Relaxed structures: Hf2MnCo3

In Hf2MnCo3, one Hf atom in 12 was replaced by Sc, Ti or Mo. All runs used one cell of 36 atoms, in which the atoms and the lattice relaxed.

Hf2MnCo3 (P63/mmc), spin-polarized, not the ground state, relaxed in PBEsol:
{"group": "P6_3/mmc", "cell": {"a": 4.833, "c": 7.756}, "sites": [["Co", "6h", 0.1679, 0.3359, 0.75], ["Hf", "4f", "1/3", "2/3", 0.0624], ["Mn", "2a", 0, 0, 0]]}

Sc substituting for Hf in Hf2MnCo3 (P63/mmc), 1 in 12, spin-polarized, not the ground state, relaxed in PBEsol:
{"group": "P31m", "cell": {"a": 8.376, "c": 7.743}, "sites": [["Co", "3c", 0, 0.4985, 0.7499], ["Co", "3c", 0, 0.8346, 0.2516], ["Co", "6d", 0.1661, 0.3346, 0.7495], ["Co", "6d", 0.1678, 0.6661, 0.2497], ["Hf", "1a", 0, 0, 0.5669], ["Hf", "2b", "1/3", "2/3", 0.5622], ["Hf", "2b", "1/3", "2/3", 0.9387], ["Hf", "3c", 0, 0.3297, 0.0609], ["Hf", "3c", 0, 0.333, 0.4371], ["Mn", "3c", 0, 0.6646, 0], ["Mn", "3c", 0, 0.6666, 0.5002], ["Sc", "1a", 0, 0, 0.9375]]}

Sc substituting for Hf in Hf2MnCo3 (P63/mmc), 1 in 12, spin-polarized, not the ground state, relaxed in r2SCAN (doubtful):
{"group": "P31m", "cell": {"a": 8.63, "c": 7.846}, "sites": [["Co", "3c", 0, 0.4962, 0.2505], ["Co", "3c", 0, 0.8376, 0.7475], ["Co", "6d", 0.1643, 0.3353, 0.2511], ["Co", "6d", 0.1699, 0.6661, 0.75], ["Hf", "1a", 0, 0, 0.4374], ["Hf", "2b", "1/3", "2/3", 0.0576], ["Hf", "2b", "1/3", "2/3", 0.4437], ["Hf", "3c", 0, 0.3312, 0.9431], ["Hf", "3c", 0, 0.3327, 0.5583], ["Mn", "3c", 0, 0.6657, 0.9992], ["Mn", "3c", 0, 0.6664, 0.5001], ["Sc", "1a", 0, 0, 0.0576]]}

Ti substituting for Hf in Hf2MnCo3 (P63/mmc), 1 in 12, spin-polarized, not the ground state, relaxed in PBEsol:
{"group": "P31m", "cell": {"a": 8.348, "c": 7.739}, "sites": [["Co", "3c", 0, 0.1642, 0.249], ["Co", "3c", 0, 0.5012, 0.7503], ["Co", "6d", 0.1647, 0.8329, 0.7506], ["Co", "6d", 0.1679, 0.5012, 0.2494], ["Hf", "1a", 0, 0, 0.5717], ["Hf", "2b", "1/3", "2/3", 0.5622], ["Hf", "2b", "1/3", "2/3", 0.9379], ["Hf", "3c", 0, 0.6678, 0.4369], ["Hf", "3c", 0, 0.6714, 0.0601], ["Mn", "3c", 0, 0.3302, 0.9998], ["Mn", "3c", 0, 0.3333, 0.4997], ["Ti", "1a", 0, 0, 0.9405]]}

Ti substituting for Hf in Hf2MnCo3 (P63/mmc), 1 in 12, spin-polarized, not the ground state, relaxed in r2SCAN (doubtful):
{"group": "P31m", "cell": {"a": 8.613, "c": 7.823}, "sites": [["Co", "3c", 0, 0.4961, 0.2503], ["Co", "3c", 0, 0.8378, 0.751], ["Co", "6d", 0.1626, 0.3323, 0.2499], ["Co", "6d", 0.1699, 0.6667, 0.751], ["Hf", "1a", 0, 0, 0.4264], ["Hf", "2b", "1/3", "2/3", 0.058], ["Hf", "2b", "1/3", "2/3", 0.444], ["Hf", "3c", 0, 0.3296, 0.9454], ["Hf", "3c", 0, 0.3315, 0.5595], ["Mn", "3c", 0, 0.6667, 0.5007], ["Mn", "3c", 0, 0.668, 0.0009], ["Ti", "1a", 0, 0, 0.0408]]}

Mo substituting for Hf in Hf2MnCo3 (P63/mmc), 1 in 12, spin-polarized, not the ground state, relaxed in PBEsol:
{"group": "P31m", "cell": {"a": 8.346, "c": 7.741}, "sites": [["Co", "3c", 0, 0.4985, 0.7516], ["Co", "3c", 0, 0.8362, 0.2511], ["Co", "6d", 0.1646, 0.3316, 0.7495], ["Co", "6d", 0.1679, 0.6667, 0.2482], ["Hf", "1a", 0, 0, 0.5788], ["Hf", "2b", "1/3", "2/3", 0.5613], ["Hf", "2b", "1/3", "2/3", 0.9359], ["Hf", "3c", 0, 0.3289, 0.0599], ["Hf", "3c", 0, 0.3311, 0.4368], ["Mn", "3c", 0, 0.6661, 0.4997], ["Mn", "3c", 0, 0.6751, 0], ["Mo", "1a", 0, 0, 0.943]]}

Mo substituting for Hf in Hf2MnCo3 (P63/mmc), 1 in 12, spin-polarized, not the ground state, relaxed in r2SCAN (doubtful):
{"group": "P31m", "cell": {"a": 8.607, "c": 7.849}, "sites": [["Co", "3c", 0, 0.4949, 0.252], ["Co", "3c", 0, 0.838, 0.7494], ["Co", "6d", 0.1645, 0.3347, 0.2502], ["Co", "6d", 0.1693, 0.6654, 0.7507], ["Hf", "1a", 0, 0, 0.4121], ["Hf", "2b", "1/3", "2/3", 0.0577], ["Hf", "2b", "1/3", "2/3", 0.4443], ["Hf", "3c", 0, 0.3227, 0.9488], ["Hf", "3c", 0, 0.329, 0.5604], ["Mn", "3c", 0, 0.6639, 0.0019], ["Mn", "3c", 0, 0.6668, 0.5006], ["Mo", "1a", 0, 0, 0.0393]]}
